Relaxed structures: BaAg2Ge2

The outermost plane of Ag on both faces of a (100) film of BaAg2Ge2 was replaced by Cu, Cd or Au. The film has 20 atoms in its cell. They relaxed, at the in-plane lattice that an earlier step gave it.

A (100) film of BaAg2Ge2, about 9 Å thick, relaxed in PBEsol:
20
Lattice="10.6271 0 0 0 4.5619 0 0 0 19.8429" pbc="T T F"
Ge 1.226 2.281 6.389
Ge 9.401 2.281 6.389
Ba 5.314 2.281 6.506
Ag 2.435 0 6.676
Ag 8.193 0 6.676
Ge 4.053 0 8.732
Ge 6.574 0 8.732
Ag 2.646 2.281 8.771
Ag 7.981 2.281 8.771
Ba 0 0 8.856
Ba 5.314 2.281 10.987
Ag 2.668 0 11.072
Ag 7.959 0 11.072
Ge 1.261 2.281 11.111
Ge 9.366 2.281 11.111
Ag 2.879 2.281 13.167
Ag 7.748 2.281 13.167
Ba 0 0 13.337
Ge 4.087 0 13.454
Ge 6.54 0 13.454

A (100) film of BaAg2Ge2, about 9 Å thick, relaxed in r2SCAN:
20
Lattice="10.6271 0 0 0 4.5619 0 0 0 19.8429" pbc="T T F"
Ge 1.209 2.281 6.294
Ge 9.418 2.281 6.294
Ba 5.314 2.281 6.422
Ag 2.427 0 6.608
Ag 8.2 0 6.608
Ge 4.068 0 8.688
Ge 6.559 0 8.688
Ba 0 0 8.849
Ag 2.645 2.281 8.751
Ag 7.982 2.281 8.751
Ba 5.314 2.281 10.994
Ag 2.668 0 11.092
Ag 7.959 0 11.092
Ge 1.246 2.281 11.154
Ge 9.381 2.281 11.154
Ag 2.886 2.281 13.235
Ag 7.741 2.281 13.235
Ba 0 0 13.421
Ge 4.105 0 13.549
Ge 6.522 0 13.549

A (100) film of BaAg2Ge2, about 9 Å thick, with Cu for the outermost Ag, relaxed in PBEsol:
20
Lattice="10.6271 0 0 0 4.5619 0 0 0 20.0639" pbc="T T F"
Ge 1.262 2.281 6.648
Ba 5.314 2.281 6.612
Ge 9.365 2.281 6.648
Cu 2.345 0 6.976
Cu 8.282 0 6.976
Ge 4.03 0 8.724
Ge 6.597 0 8.724
Ba 0 0 9.001
Ag 2.64 2.281 8.969
Ag 7.987 2.281 8.969
Ag 2.674 0 11.095
Ag 7.953 0 11.095
Ba 5.314 2.281 11.063
Ge 1.284 2.281 11.34
Ge 9.343 2.281 11.34
Cu 2.968 2.281 13.088
Cu 7.659 2.281 13.088
Ge 4.052 0 13.416
Ge 6.575 0 13.416
Ba 0 0 13.452

A (100) film of BaAg2Ge2, about 9 Å thick, with Cu for the outermost Ag, relaxed in r2SCAN:
20
Lattice="10.6271 0 0 0 4.5619 0 0 0 20.0639" pbc="T T F"
Ba 5.314 2.281 6.511
Ge 1.246 2.281 6.56
Ge 9.382 2.281 6.56
Cu 2.34 0 6.918
Cu 8.287 0 6.918
Ge 4.04 0 8.671
Ge 6.587 0 8.671
Ag 2.633 2.281 8.937
Ag 7.994 2.281 8.937
Ba 0 0 9.015
Ba 5.314 2.281 11.049
Ag 2.681 0 11.127
Ag 7.946 0 11.127
Ge 1.273 2.281 11.393
Ge 9.354 2.281 11.393
Cu 2.974 2.281 13.146
Cu 7.653 2.281 13.146
Ge 4.068 0 13.504
Ge 6.559 0 13.504
Ba 0 0 13.553

A (100) film of BaAg2Ge2, about 9 Å thick, with Cd for the outermost Ag, relaxed in PBEsol:
20
Lattice="10.6271 0 0 0 4.5619 0 0 0 20.0639" pbc="T T F"
Cd 2.484 0 6.433
Cd 8.144 0 6.433
Ba 5.314 2.281 6.543
Ge 1.236 2.281 6.635
Ge 9.391 2.281 6.635
Ge 4.044 0 8.741
Ge 6.583 0 8.741
Ba 0 0 8.991
Ag 2.647 2.281 8.982
Ag 7.98 2.281 8.982
Ag 2.666 0 11.081
Ag 7.961 0 11.081
Ba 5.314 2.281 11.073
Ge 1.27 2.281 11.323
Ge 9.357 2.281 11.323
Ge 4.077 0 13.429
Ge 6.55 0 13.429
Ba 0 0 13.521
Cd 2.83 2.281 13.631
Cd 7.797 2.281 13.631

A (100) film of BaAg2Ge2, about 9 Å thick, with Cd for the outermost Ag, relaxed in r2SCAN:
20
Lattice="10.6271 0 0 0 4.5619 0 0 0 20.0639" pbc="T T F"
Cd 2.475 0 6.377
Cd 8.152 0 6.377
Ba 5.314 2.281 6.446
Ge 1.218 2.281 6.553
Ge 9.409 2.281 6.553
Ge 4.067 0 8.692
Ge 6.56 0 8.692
Ba 0 0 8.987
Ag 2.642 2.281 8.965
Ag 7.985 2.281 8.965
Ag 2.672 0 11.099
Ag 7.955 0 11.099
Ba 5.314 2.281 11.077
Ge 1.247 2.281 11.372
Ge 9.38 2.281 11.372
Ge 4.095 0 13.511
Ge 6.532 0 13.511
Ba 0 0 13.618
Cd 2.838 2.281 13.687
Cd 7.789 2.281 13.687

A (100) film of BaAg2Ge2, about 9 Å thick, with Au for the outermost Ag, relaxed in PBEsol:
20
Lattice="10.6271 0 0 0 4.5619 0 0 0 20.0639" pbc="T T F"
Ge 1.28 2.281 6.483
Ge 9.347 2.281 6.483
Ba 5.314 2.281 6.58
Au 2.449 0 6.793
Au 8.178 0 6.793
Ge 4.043 0 8.828
Ge 6.584 0 8.828
Ba 0 0 8.937
Ag 2.653 2.281 8.918
Ag 7.974 2.281 8.918
Ag 2.66 0 11.146
Ag 7.967 0 11.146
Ba 5.314 2.281 11.127
Ge 1.271 2.281 11.236
Ge 9.356 2.281 11.236
Au 2.865 2.281 13.271
Au 7.762 2.281 13.271
Ba 0 0 13.484
Ge 4.034 0 13.581
Ge 6.594 0 13.581

A (100) film of BaAg2Ge2, about 9 Å thick, with Au for the outermost Ag, relaxed in r2SCAN:
20
Lattice="10.6271 0 0 0 4.5619 0 0 0 20.0639" pbc="T T F"
Ge 1.258 2.281 6.389
Ge 9.369 2.281 6.389
Ba 5.314 2.281 6.484
Au 2.434 0 6.728
Au 8.193 0 6.728
Ge 4.059 0 8.772
Ge 6.568 0 8.772
Ba 0 0 8.943
Ag 2.65 2.281 8.905
Ag 7.977 2.281 8.905
Ba 5.314 2.281 11.121
Ag 2.663 0 11.159
Ag 7.964 0 11.159
Ge 1.255 2.281 11.292
Ge 9.372 2.281 11.292
Au 2.88 2.281 13.336
Au 7.747 2.281 13.336
Ba 0 0 13.58
Ge 4.055 0 13.675
Ge 6.572 0 13.675
